Relaxed structures: La4SbP2Se

One point defect at a time was put into La4SbP2Se: Se-on-P antisite (site 1 of 2); Sb-on-Se antisite; P interstitial. The perfect cell has 32 atoms. Its lattice was held, and the atoms relaxed.

La4SbP2Se (P2/m), relaxed in r2SCAN+D4:
{"group": "P2/m", "cell": {"a": 7.54, "b": 4.358, "c": 7.623, "beta": 109.24}, "sites": [["La", "2m", 0.2467, 0, 0.7322], ["La", "2n", 0.2595, 0.5, 0.2685], ["P", "1f", 0, 0.5, 0.5], ["P", "1g", 0.5, 0, 0.5], ["Sb", "1a", 0, 0, 0], ["Se", "1e", 0.5, 0.5, 0]]}

A neutral Se-on-P antisite (site 1 of 2) in La4SbP2Se (P2/m), 32-atom cell, relaxed in r2SCAN:
{"group": "C2/m", "cell": {"a": 15.126, "b": 17.478, "c": 8.807, "beta": 124.96}, "sites": [["La", "4i", 0.2452, 0, 0.7311], ["La", "4i", 0.2482, 0, 0.2636], ["La", "8j", 0.0071, 0.1248, 0.2692], ["La", "8j", 0.008, 0.371, 0.2626], ["La", "8j", 0.2446, 0.2501, 0.7303], ["P", "2c", 0, 0, 0.5], ["P", "4h", 0, 0.2505, 0.5], ["P", "8j", 0.2494, 0.3753, 0.4997], ["Sb", "8j", 0.2491, 0.3753, 0.9984], ["Se", "2a", 0, 0, 0], ["Se", "2b", 0, 0.5, 0], ["Se", "2d", 0, 0.5, 0.5], ["Se", "4g", 0, 0.2488, 0]]}

A neutral Se-on-P antisite (site 1 of 2) in La4SbP2Se (P2/m), 32-atom cell, relaxed in PBEsol:
{"group": "C2/m", "cell": {"a": 14.895, "b": 17.221, "c": 8.676, "beta": 124.91}, "sites": [["La", "4i", 0.2454, 0, 0.7308], ["La", "4i", 0.2485, 0, 0.2642], ["La", "8j", 0.0074, 0.1248, 0.2684], ["La", "8j", 0.0082, 0.3714, 0.2623], ["La", "8j", 0.2451, 0.2501, 0.7303], ["P", "2c", 0, 0, 0.5], ["P", "4h", 0, 0.2505, 0.5], ["P", "8j", 0.2495, 0.3752, 0.4998], ["Sb", "8j", 0.2491, 0.3752, 0.9986], ["Se", "2a", 0, 0, 0], ["Se", "2b", 0, 0.5, 0], ["Se", "2d", 0, 0.5, 0.5], ["Se", "4g", 0, 0.2487, 0]]}

A neutral Sb-on-Se antisite in La4SbP2Se (P2/m), 32-atom cell, relaxed in r2SCAN:
{"group": "C2/m", "cell": {"a": 15.126, "b": 17.478, "c": 8.807, "beta": 124.96}, "sites": [["La", "4i", 0.2427, 0.5, 0.7289], ["La", "4i", 0.2447, 0, 0.7304], ["La", "8j", 0.0069, 0.3755, 0.2663], ["La", "8j", 0.0071, 0.1268, 0.2701], ["La", "8j", 0.246, 0.2506, 0.7325], ["P", "2c", 0, 0, 0.5], ["P", "2d", 0, 0.5, 0.5], ["P", "4h", 0, 0.2525, 0.5], ["P", "8j", 0.2486, 0.3742, 0.497], ["Sb", "2a", 0, 0, 0], ["Sb", "8j", 0.2493, 0.3748, 0.0008], ["Se", "2b", 0, 0.5, 0], ["Se", "4g", 0, 0.2512, 0]]}

A neutral Sb-on-Se antisite in La4SbP2Se (P2/m), 32-atom cell, relaxed in PBEsol:
{"group": "C2/m", "cell": {"a": 14.895, "b": 17.221, "c": 8.676, "beta": 124.91}, "sites": [["La", "4i", 0.2423, 0.5, 0.7277], ["La", "4i", 0.245, 0, 0.73], ["La", "8j", 0.0071, 0.3756, 0.2654], ["La", "8j", 0.0075, 0.1273, 0.2706], ["La", "8j", 0.2465, 0.2506, 0.7326], ["P", "2c", 0, 0, 0.5], ["P", "2d", 0, 0.5, 0.5], ["P", "4h", 0, 0.2528, 0.5], ["P", "8j", 0.2488, 0.3743, 0.4973], ["Sb", "2a", 0, 0, 0], ["Sb", "8j", 0.2496, 0.375, 0.0009], ["Se", "2b", 0, 0.5, 0], ["Se", "4g", 0, 0.2509, 0]]}

A neutral P interstitial in La4SbP2Se (P2/m), 32-atom cell, relaxed in r2SCAN:
33
Lattice="5.0453 0 7.2185 -7.5628 8.7392 -0.0012 -7.5628 -8.7392 -0.0012" pbc="T T T"
Se -3.765 -2.185 0.001
Sb -0.033 0.023 0.021
Se -11.347 2.178 0.02
Se -3.784 2.192 0.021
Sb -7.596 4.347 0.019
P -8.499 -2.185 0.668
La -2.538 -4.394 1.932
La -10.118 -0.065 1.944
La -2.538 0.024 1.932
La -2.555 4.434 1.945
La -6.316 6.554 1.941
La -6.277 -6.578 1.973
La -6.134 -2.185 2.005
La -6.277 2.209 1.973
P -5.042 -4.435 3.62
P -1.261 -2.185 3.598
P -5.042 0.065 3.62
P -8.843 2.183 3.605
P -1.28 2.187 3.607
P -5.045 4.394 3.612
P -5.045 8.715 3.612
P -8.828 -2.185 3.819
La -3.826 -2.185 5.167
La -3.836 -6.579 5.269
La -7.578 -4.37 5.304
La -7.578 0.001 5.304
La 0.034 -0.001 5.267
La -3.836 2.209 5.269
La -7.528 4.371 5.266
La -3.811 6.554 5.305
Sb -2.463 -4.477 7.192
Se -6.56 -2.185 7.152
Sb -2.463 0.107 7.192

A neutral P interstitial in La4SbP2Se (P2/m), 32-atom cell, relaxed in PBEsol:
33
Lattice="4.9662 0 7.1143 -7.4473 8.6104 0.001 -7.4473 -8.6104 0.001" pbc="T T T"
Sb -0.024 0.023 0.014
Se -11.18 2.155 0.019
Se -3.733 2.15 0.018
Sb -7.471 4.283 0.015
P -8.419 -2.153 0.729
La -6.18 -6.482 1.949
La -2.506 -4.323 1.901
La -9.988 -0.034 1.916
La -2.506 0.018 1.901
La -6.18 2.177 1.949
La -2.541 4.34 1.915
La -6.209 6.458 1.92
La -6.015 -2.153 1.993
P -1.246 -2.153 3.55
P -4.962 -4.374 3.572
P -4.962 0.069 3.572
P -1.263 2.147 3.558
P -8.71 2.158 3.559
P -4.969 4.325 3.561
P -4.969 8.591 3.561
P -8.681 -2.153 3.736
La -3.79 -2.153 5.095
La -3.787 -6.483 5.197
La -7.45 -4.31 5.222
La -7.45 0.005 5.222
La 0.046 -0.008 5.193
La -3.787 2.177 5.197
La -7.401 4.313 5.194
La -3.753 6.458 5.213
Se -6.446 -2.153 7.046
Sb -2.428 -4.372 7.092
Se 1.271 -2.153 7.11
Sb -2.428 0.066 7.092

A neutral P interstitial in La4SbP2Se (P2/m), 32-atom cell, relaxed in r2SCAN+D4:
33
Lattice="5.0282 0 7.1973 -7.5397 8.7169 0.0006 -7.5397 -8.7169 0.0006" pbc="T T T"
Se -3.753 -2.179 0.002
Sb -0.032 0.023 0.02
Se -11.313 2.173 0.022
Se -3.773 2.186 0.022
Sb -7.572 4.336 0.021
P -8.478 -2.179 0.673
La -2.533 -4.382 1.927
La -10.09 -0.062 1.94
La -2.533 0.023 1.927
La -2.55 4.42 1.939
La -6.296 6.538 1.938
La -6.258 -6.562 1.969
La -6.113 -2.179 2.004
La -6.258 2.203 1.969
P -5.028 -4.425 3.611
P -1.259 -2.179 3.589
P -5.028 0.066 3.611
P -8.817 2.178 3.597
P -1.277 2.18 3.597
P -5.03 4.382 3.603
P -5.03 8.693 3.603
P -8.8 -2.179 3.809
La -3.819 -2.179 5.153
La -3.826 -6.562 5.256
La -7.554 -4.36 5.291
La -7.554 0.002 5.291
La 0.035 -0.001 5.253
La -3.826 2.203 5.256
La -7.505 4.36 5.254
La -3.8 6.538 5.29
Se -6.54 -2.179 7.134
Sb -2.456 -4.461 7.173
Sb -2.456 0.103 7.173
